Relaxed structures: SnGeSi10

Biaxial strain was applied to SnGeSi10 in the (001) plane. Positive strain is tensile. Indices refer to the conventional cell of the ordered crystal (Cm). On the tetragonal axes of the simpler crystal in which Ge and Sn aren't told apart, (001) is of the type {101}. The atoms and the rest of the lattice relaxed, so that the only stress is the imposed one.

SnGeSi10 (Cm), -1.2% biaxial strain in the (001) plane, relaxed in PBEsol (VASP):
{"group": "Cm", "cell": {"a": 16.89, "b": 3.869, "c": 7.885, "beta": 103.13}, "sites": [["Ge", "2a", 0.2506, 0.5, 0.1259], ["Si", "2a", 0.0018, 0.5, 0.2469], ["Si", "2a", 0.0795, 0, 0.7952], ["Si", "2a", 0.0823, 0, 0.2862], ["Si", "2a", 0.1538, 0, 0.5776], ["Si", "2a", 0.1651, 0, 0.0814], ["Si", "2a", 0.3387, 0.5, 0.9314], ["Si", "2a", 0.3402, 0.5, 0.4076], ["Si", "2a", 0.4186, 0, 0.9642], ["Si", "2a", 0.4214, 0, 0.4561], ["Si", "2a", 0.4973, 0, 0.7518], ["Sn", "2a", 0.2508, 0.5, 0.6257]]}

SnGeSi10 (Cm), +1.2% biaxial strain in the (001) plane, relaxed in PBEsol (VASP):
{"group": "Cm", "cell": {"a": 17.3, "b": 3.963, "c": 7.798, "beta": 103.44}, "sites": [["Ge", "2a", 0.2502, 0.5, 0.1247], ["Si", "2a", 0.0024, 0.5, 0.2476], ["Si", "2a", 0.0789, 0, 0.795], ["Si", "2a", 0.0814, 0, 0.2854], ["Si", "2a", 0.1549, 0, 0.5791], ["Si", "2a", 0.166, 0, 0.083], ["Si", "2a", 0.3393, 0.5, 0.9315], ["Si", "2a", 0.3409, 0.5, 0.4089], ["Si", "2a", 0.4177, 0, 0.9631], ["Si", "2a", 0.4207, 0, 0.4551], ["Si", "2a", 0.4982, 0, 0.753], ["Sn", "2a", 0.2493, 0.5, 0.6236]]}

SnGeSi10 (Cm), +2.4% biaxial strain in the (001) plane, relaxed in PBEsol (VASP):
{"group": "Cm", "cell": {"a": 17.505, "b": 4.01, "c": 7.764, "beta": 103.63}, "sites": [["Ge", "2a", 0.2499, 0, 0.8758], ["Si", "2a", 0.0014, 0.5, 0.2465], ["Si", "2a", 0.0796, 0.5, 0.5454], ["Si", "2a", 0.0826, 0.5, 0.0374], ["Si", "2a", 0.1588, 0, 0.5904], ["Si", "2a", 0.1604, 0, 0.0684], ["Si", "2a", 0.3338, 0.5, 0.9164], ["Si", "2a", 0.3446, 0.5, 0.4202], ["Si", "2a", 0.4189, 0.5, 0.7149], ["Si", "2a", 0.4213, 0.5, 0.2052], ["Si", "2a", 0.4974, 0, 0.7521], ["Sn", "2a", 0.2513, 0, 0.3772]]}

SnGeSi10 (Cm), +2.4% biaxial strain in the (001) plane, other dimensions held, relaxed in PBEsol (VASP):
{"group": "Cm", "cell": {"a": 17.505, "b": 4.01, "c": 7.849, "beta": 103.58}, "sites": [["Ge", "2a", 0.2498, 0, 0.8755], ["Si", "2a", 0.0016, 0.5, 0.2469], ["Si", "2a", 0.0795, 0.5, 0.5451], ["Si", "2a", 0.0823, 0.5, 0.037], ["Si", "2a", 0.1591, 0, 0.5907], ["Si", "2a", 0.1605, 0, 0.0686], ["Si", "2a", 0.3341, 0.5, 0.9168], ["Si", "2a", 0.3448, 0.5, 0.4206], ["Si", "2a", 0.4187, 0.5, 0.7144], ["Si", "2a", 0.4211, 0.5, 0.2054], ["Si", "2a", 0.4976, 0, 0.7521], ["Sn", "2a", 0.2509, 0, 0.3767]]}
